Crystal record: PdNiPtSi2 (Pmc21)

This crystal was modelled from PdNi2Si2 (P4/mbm) by replacing 50% of the Ni by Pt in an ordered pattern.

How was it computed?
Our DFT code relaxed the cell in r2SCAN, with our DFT code's soft PAW datasets, plane waves to 500 eV, Gaussian smearing of 0.1 eV. A copy was also relaxed with the hybrid HSE06 (our DFT code), PBEsol (our DFT code) and the machine-learned potential PET-OMat-S.

Computing times, on virtual CPUs of a shared AMD EPYC server
Method | k-points | One run
r2SCAN (our DFT code) | 5×5×12 | 1.9 min on 1 CPU
PBEsol (our DFT code) | 5×5×12 | 64 s on 1 CPU
mBEEF (VASP) | 5×5×12 | not given
r2SCAN (our DFT code, second run) | 5×5×12 | 2.1 min on 2 CPUs
HSE06 (our DFT code) | 5×5×11 | 86 s on 6 CPUs
PET-OMat-S | n/a | under 1 s on 1 CPU
One run is the wall time to compute the 10-atom cell from scratch, at fixed geometry with those k-points, plus any analysis of its bands, orbitals and charges, which differs between methods.

The properties listed below are for a state with no moment on Ni. HSE06 tends to make a metal's bands too wide and its moments too large, so a GGA is often nearer to measurement. The density of states is a broadened average over interpolated bands, and can be 20% or more from the value at the Fermi level itself.

What does the calculation predict?
Property | r2SCAN | HSE06 | PBEsol | PET-OMat-S
Formation energy (eV/atom) | −0.484 | −0.635 | −0.566 | −0.493
Volume per atom (Å³) | 13.24 | 13.15 | 13.10 | 13.58
Bulk modulus (GPa) | 187 | 201 | 203 | n/a
Density of states within 0.4 eV of E_F (states/eV per atom) | 0.17 | 0.11 | 0.19 | n/a
Shear modulus (GPa) | 41 | 54 | 49 | n/a
Debye temperature from elasticity (K) | 282 | 322 | 308 | n/a

It has no band gap in r2SCAN. It has none in HSE06 either.

What is known of its stability?
At 0 K, PBEsol finds no imaginary vibration at the zone centre, though PET-OMat-S finds a vibration that is very soft or unstable. Its r2SCAN energy of mixing from PdNi2Si2 and PdPt2Si2 in the P4/mbm structure is +21 meV/atom.

Where are the atoms?
The crystal is orthorhombic, Pmc21 (No. 26), with a = 2.894 Å, b = 6.839 Å, c = 6.689 Å. Its sites are Si 2b (1/2, 0.120, 0.161), 2b (1/2, 0.591, 0.346); Pt 2a (0, 0.110, 0.861); Ni 2a (0, 0.396, 0.138); Pd 2b (1/2, 0.273, 0.494).